Relaxed structures: RuCoPbO6

Films of RuCoPbO6 with (11-20) faces were cut to different thicknesses. Each has the bulk's composition, and bare surfaces. The in-plane lattice was held at the bulk's, and all atoms relaxed.

RuCoPbO6 (P312), spin-polarized, relaxed in PBEsol:
{"group": "P312", "cell": {"a": 5.045, "c": 4.937}, "sites": [["Co", "1d", "1/3", "2/3", 0.5], ["O", "6l", 0.0079, 0.389, 0.2919], ["Pb", "1a", 0, 0, 0], ["Ru", "1f", "2/3", "1/3", 0.5]]}

The (11-20) surface of RuCoPbO6 (P312), 5.0 Å film, spin-polarized, relaxed in r2SCAN:
18
Lattice="4.9138 0 0 0 8.7262 0 0 0 17.5243" pbc="T T F"
O 1.815 7.003 5.558
Ru 2.109 7.32 7.148
O 2.107 2.755 7.156
O 1.165 0.189 7.597
O 3.483 8.526 7.66
O 3.244 5.962 7.772
Pb 0.048 4.01 7.869
Co 2.493 1.372 8.019
O 1 6.493 8.474
O 3.914 2.13 9.05
Co 2.421 5.735 9.506
Pb 4.866 8.373 9.655
O 1.67 1.599 9.752
O 1.431 4.163 9.865
O 3.749 4.552 9.927
Ru 2.805 2.957 10.377
O 2.806 7.118 10.368
O 3.099 2.64 11.966

The (11-20) surface of RuCoPbO6 (P312), 5.0 Å film, spin-polarized, relaxed in PBEsol:
18
Lattice="4.9371 0 0 0 8.7377 0 0 0 17.5243" pbc="T T F"
O 1.918 7.034 5.534
Ru 2.177 7.339 7.141
O 2.109 2.781 7.205
O 1.199 0.168 7.603
O 3.517 8.586 7.635
O 3.329 6.008 7.787
Pb 0.065 3.95 7.911
Co 2.489 1.365 8.062
O 1.05 6.457 8.413
O 3.887 2.088 9.111
Co 2.448 5.734 9.462
Pb 4.872 8.319 9.613
O 1.608 1.639 9.738
O 1.42 4.217 9.89
O 3.738 4.537 9.921
O 2.828 7.15 10.32
Ru 2.761 2.97 10.383
O 3.019 2.666 11.99

The (11-20) surface of RuCoPbO6 (P312), 7.6 Å film, spin-polarized, relaxed in r2SCAN (doubtful):
27
Lattice="4.9138 0 0 0 8.7262 0 0 0 20.0467" pbc="T T F"
O 2.852 6.316 6.147
O 1.599 2.589 6.544
O 1.52 8.682 6.929
Co 2.409 1.474 7.443
Ru 2.645 7.302 7.485
Pb 4.905 4.294 7.58
O 3.675 0.069 7.862
O 3.546 2.689 8.378
O 3.7 6.158 8.71
O 1.503 6.955 8.891
O 1.401 1.591 9.119
O 1.47 4.373 9.321
Ru 2.457 2.819 10.023
Co 2.457 5.76 10.023
Pb 0 8.602 10.023
O 3.444 4.373 10.726
O 3.512 1.591 10.928
O 3.411 6.955 11.156
O 1.213 6.158 11.336
O 1.368 2.689 11.669
O 1.239 0.069 12.184
Pb 0.009 4.294 12.467
Co 2.504 1.474 12.603
Ru 2.269 7.302 12.562
O 3.393 8.682 13.118
O 3.315 2.589 13.503
O 2.062 6.316 13.9

The (11-20) surface of RuCoPbO6 (P312), 7.6 Å film, spin-polarized, relaxed in PBEsol (doubtful):
27
Lattice="4.9371 0 0 0 8.7377 0 0 0 20.0467" pbc="T T F"
O 2.909 6.329 6.159
O 1.559 2.632 6.608
O 1.577 8.715 6.921
Co 2.402 1.478 7.474
Ru 2.689 7.323 7.499
Pb 0.013 4.254 7.591
O 3.708 0.087 7.863
O 3.568 2.662 8.373
O 3.734 6.181 8.717
O 1.539 6.969 8.902
O 1.409 1.624 9.118
O 1.521 4.364 9.331
Ru 2.469 2.806 10.023
Co 2.469 5.779 10.023
Pb 0 8.509 10.023
O 3.417 4.364 10.716
O 3.528 1.624 10.928
O 3.398 6.969 11.145
O 1.203 6.181 11.33
O 1.369 2.662 11.673
O 1.229 0.087 12.183
Pb 4.924 4.254 12.456
Ru 2.248 7.323 12.548
Co 2.535 1.478 12.573
O 3.36 8.715 13.125
O 3.378 2.632 13.439
O 2.028 6.329 13.888

The (11-20) surface of RuCoPbO6 (P312), 10.1 Å film, spin-polarized, relaxed in r2SCAN (doubtful):
36
Lattice="4.9138 0 0 0 8.7262 0 0 0 22.569" pbc="T T F"
O 2.135 6.558 5.857
O 1.81 2.718 6.732
O 1.224 0.136 7.301
Ru 2.267 7.296 7.336
Co 2.428 1.474 7.645
Pb 0.016 4.088 7.632
O 3.514 8.663 7.687
O 3.395 6.095 8.35
O 3.762 2.421 8.618
O 1.168 6.768 8.744
O 1.513 4.255 9.342
O 1.53 1.746 9.357
Co 2.35 5.756 9.777
Pb 4.858 8.7 9.753
Ru 2.655 2.865 10.262
O 3.569 4.475 10.469
O 3.129 7.268 10.634
O 3.626 1.616 11.227
O 1.288 5.979 11.342
O 1.785 2.905 11.935
O 1.345 0.112 12.1
Ru 2.258 7.229 12.307
Co 2.563 1.393 12.792
Pb 0.056 4.337 12.816
O 3.383 6.109 13.212
O 3.4 8.618 13.227
O 3.746 2.405 13.825
O 1.152 6.784 13.951
O 1.518 1.732 14.219
O 1.399 4.3 14.882
Co 2.485 5.837 14.924
Pb 4.898 8.451 14.937
Ru 2.647 2.933 15.233
O 3.69 4.499 15.268
O 3.104 7.081 15.837
O 2.779 2.195 16.712

The (11-20) surface of RuCoPbO6 (P312), 10.1 Å film, spin-polarized, relaxed in PBEsol:
36
Lattice="4.9371 0 0 0 8.7377 0 0 0 22.569" pbc="T T F"
O 1.903 6.541 5.913
O 1.72 2.746 6.774
O 1.127 0.149 7.377
Ru 2.169 7.31 7.367
O 3.435 8.693 7.58
Co 2.342 1.473 7.668
Pb 4.907 4.089 7.703
O 3.358 6.153 8.315
O 3.721 2.357 8.614
O 1.149 6.791 8.827
O 1.506 1.741 9.359
O 1.517 4.256 9.351
Pb 4.771 0.015 9.661
Co 2.357 5.773 9.806
Ru 2.633 2.874 10.255
O 3.531 4.474 10.466
O 3.19 7.218 10.654
O 3.611 1.617 11.208
O 1.326 5.986 11.361
O 1.747 2.849 11.915
O 1.406 0.105 12.103
Ru 2.305 7.243 12.314
Co 2.58 1.404 12.763
Pb 0.166 4.384 12.908
O 3.432 6.11 13.21
O 3.42 8.625 13.218
O 3.788 2.422 13.742
O 1.216 6.726 13.956
O 1.579 1.784 14.254
Co 2.595 5.842 14.901
Pb 0.03 8.458 14.866
O 1.502 4.324 14.989
Ru 2.769 2.941 15.202
O 3.81 4.518 15.192
O 3.218 7.115 15.795
O 3.034 2.173 16.657
